Relaxed structures: SrIrIn

In SrIrIn, every Ir atom was replaced by Co, Pd or Au. Each began in the structure of SrIrIn, and the atoms and the lattice relaxed within its symmetry.

SrIrIn (Pnma), relaxed in PBEsol (our DFT code):
{"group": "Pnma", "cell": {"a": 7.535, "b": 4.442, "c": 8.29}, "sites": [["In", "4c", 0.1509, 0.25, 0.4305], ["Ir", "4c", 0.2131, 0.75, 0.6189], ["Sr", "4c", 0.0219, 0.25, 0.8225]]}

SrIrIn (Pnma), relaxed in LDA (VASP):
{"group": "Pnma", "cell": {"a": 7.466, "b": 4.402, "c": 8.225}, "sites": [["In", "4c", 0.151, 0.25, 0.4304], ["Ir", "4c", 0.2137, 0.75, 0.619], ["Sr", "4c", 0.022, 0.25, 0.8228]]}

SrIrIn (Pnma), relaxed in OFR2 (VASP):
{"group": "Pnma", "cell": {"a": 7.558, "b": 4.473, "c": 8.279}, "sites": [["In", "4c", 0.1525, 0.25, 0.4289], ["Ir", "4c", 0.2116, 0.75, 0.616], ["Sr", "4c", 0.0208, 0.25, 0.8217]]}

SrIrIn (Pnma), relaxed in HSE06 (our DFT code):
{"group": "Pnma", "cell": {"a": 7.617, "b": 4.483, "c": 8.346}, "sites": [["In", "4c", 0.1494, 0.25, 0.4306], ["Ir", "4c", 0.2123, 0.75, 0.6185], ["Sr", "4c", 0.0226, 0.25, 0.8227]]}

SrIrIn (Pnma), relaxed in BLYP (SIESTA):
{"group": "Pnma", "cell": {"a": 7.805, "b": 4.639, "c": 8.507}, "sites": [["In", "4c", 0.1557, 0.25, 0.4254], ["Ir", "4c", 0.2134, 0.75, 0.6109], ["Sr", "4c", 0.0212, 0.25, 0.8183]]}

SrCoIn (Pnma), relaxed in LDA (VASP):
{"group": "Pnma", "cell": {"a": 7.362, "b": 4.301, "c": 8.039}, "sites": [["Co", "4c", 0.205, 0.75, 0.6219], ["In", "4c", 0.1511, 0.25, 0.4333], ["Sr", "4c", 0.0223, 0.25, 0.8237]]}

SrCoIn (Pnma), relaxed in OFR2 (VASP):
{"group": "Pnma", "cell": {"a": 7.52, "b": 4.451, "c": 8.028}, "sites": [["Co", "4c", 0.1976, 0.75, 0.6118], ["In", "4c", 0.1575, 0.25, 0.4277], ["Sr", "4c", 0.0198, 0.25, 0.8203]]}

SrCoIn (Pnma), relaxed in HSE06 (our DFT code):
{"group": "Pnma", "cell": {"a": 7.534, "b": 4.333, "c": 8.38}, "sites": [["Co", "4c", 0.2082, 0.75, 0.622], ["In", "4c", 0.146, 0.25, 0.4378], ["Sr", "4c", 0.0253, 0.25, 0.8226]]}

SrPdIn (Pnma), relaxed in PBEsol (our DFT code):
{"group": "Pnma", "cell": {"a": 7.523, "b": 4.532, "c": 8.475}, "sites": [["In", "4c", 0.1438, 0.25, 0.4364], ["Pd", "4c", 0.2225, 0.75, 0.6239], ["Sr", "4c", 0.0321, 0.25, 0.8215]]}

SrPdIn (Pnma), relaxed in HSE06 (our DFT code):
{"group": "Pnma", "cell": {"a": 7.635, "b": 4.568, "c": 8.643}, "sites": [["In", "4c", 0.1394, 0.25, 0.4374], ["Pd", "4c", 0.2247, 0.75, 0.6266], ["Sr", "4c", 0.0357, 0.25, 0.8223]]}

SrAuIn (Pnma), relaxed in PBEsol (our DFT code):
{"group": "Pnma", "cell": {"a": 7.653, "b": 4.742, "c": 8.432}, "sites": [["Au", "4c", 0.2166, 0.75, 0.6154], ["In", "4c", 0.1564, 0.25, 0.4332], ["Sr", "4c", 0.0239, 0.25, 0.8164]]}

SrAuIn (Pnma), relaxed in HSE06 (our DFT code):
{"group": "Pnma", "cell": {"a": 7.749, "b": 4.793, "c": 8.59}, "sites": [["Au", "4c", 0.2176, 0.75, 0.6206], ["In", "4c", 0.1524, 0.25, 0.4364], ["Sr", "4c", 0.0267, 0.25, 0.8181]]}

SrCoIn (Pnma), held on the lattice of SrIrIn, relaxed in PBEsol (our DFT code):
{"group": "Pnma", "cell": {"a": 7.535, "b": 4.442, "c": 8.29}, "sites": [["Co", "4c", 0.2011, 0.75, 0.6168], ["In", "4c", 0.1531, 0.25, 0.4325], ["Sr", "4c", 0.0214, 0.25, 0.8205]]}

SrCoIn (Pnma), held on the lattice of SrIrIn, relaxed in r2SCAN (our DFT code):
{"group": "Pnma", "cell": {"a": 7.62, "b": 4.496, "c": 8.326}, "sites": [["Co", "4c", 0.1967, 0.75, 0.6118], ["In", "4c", 0.1559, 0.25, 0.431], ["Sr", "4c", 0.02, 0.25, 0.8189]]}

SrCoIn (Pnma), held on the lattice of SrIrIn, relaxed in HSE06 (our DFT code):
{"group": "Pnma", "cell": {"a": 7.617, "b": 4.483, "c": 8.346}, "sites": [["Co", "4c", 0.2033, 0.75, 0.6167], ["In", "4c", 0.148, 0.25, 0.4349], ["Sr", "4c", 0.0254, 0.25, 0.8209]]}
